Relaxed structures: GeSiO4

The Si and Ge atoms of GeSiO4 were arranged in different patterns on the sites that they share. All patterns used one cell of 24 atoms with 8 of these sites, and the atoms and the lattice relaxed.

GeSiO4 (C2), C2 order with 75% unlike pairs, relaxed in PBE (Quantum ESPRESSO):
{"group": "C2", "cell": {"a": 5.04, "b": 8.984, "c": 8.537, "beta": 91.38}, "sites": [["Ge", "4c", 0.0936, 0.3352, 0.1941], ["O", "2a", 0, 0.3708, 0], ["O", "2b", 0, 0.6571, 0.5], ["O", "4c", 0.159, 0.6974, 0.7985], ["O", "4c", 0.1776, 0.2896, 0.69], ["O", "4c", 0.2251, 0.5026, 0.2694], ["Si", "4c", 0.094, 0.6613, 0.3202]]}

GeSiO4 (P1), P1 order with 50% unlike pairs, relaxed in PBE (Quantum ESPRESSO) (doubtful: the cells may differ in a second way, such as a distortion that only some of them made, so their differences needn't come from the stated change):
24
Lattice="2.51 -4.4196 -0.0922 -2.6766 -4.387 0.0564 0.2879 0.2759 -16.9974" pbc="T T T"
O 0.022 -5.062 -16.976
Si 0.075 -5.495 -15.401
O 1.215 -6.627 -15.142
O 1.303 -1.696 -15.031
O 0.422 -4.163 -14.53
Si 0.127 -2.573 -14.344
O 0.033 -2.192 -12.761
O -0.106 -4.514 -11.093
Ge 0.274 -2.8 -11.139
O -0.733 -7.019 -10.554
Si 0.217 -5.768 -10.091
O -0.738 -1.847 -10.066
O -0.064 -5.3 -8.557
Si -0.258 -5.748 -7.002
O 0.85 -1.777 -6.881
O 0.67 -7.037 -6.604
O 0.201 -4.506 -6.036
Ge -0.196 -2.8 -5.912
O -0.091 -2.248 -4.242
O -0.328 -4.696 -2.741
Ge 0.156 -3 -2.669
O -0.833 -7.383 -2.071
Ge 0.097 -5.961 -1.576
O -0.715 -2.021 -1.479

GeSiO4 (C2), C2 order with 12% unlike pairs, relaxed in PBE (Quantum ESPRESSO) (doubtful: the cells may differ in a second way, such as a distortion that only some of them made, so their differences needn't come from the stated change):
{"group": "C2", "cell": {"a": 5.113, "b": 8.944, "c": 17.135, "beta": 90.9}, "sites": [["Ge", "4c", 0.0957, 0.6544, 0.6607], ["Ge", "4c", 0.0998, 0.3267, 0.5955], ["O", "2a", 0, 0.3054, 0], ["O", "2b", 0, 0.3686, 0.5], ["O", "4c", 0.0169, 0.5171, 0.1078], ["O", "4c", 0.0386, 0.6496, 0.246], ["O", "4c", 0.1662, 0.6818, 0.4069], ["O", "4c", 0.1671, 0.2973, 0.342], ["O", "4c", 0.1738, 0.798, 0.1188], ["O", "4c", 0.1758, 0.2365, 0.1414], ["O", "4c", 0.2437, 0.9871, 0.3651], ["Si", "4c", 0.027, 0.6745, 0.8466], ["Si", "4c", 0.0313, 0.3399, 0.9077]]}
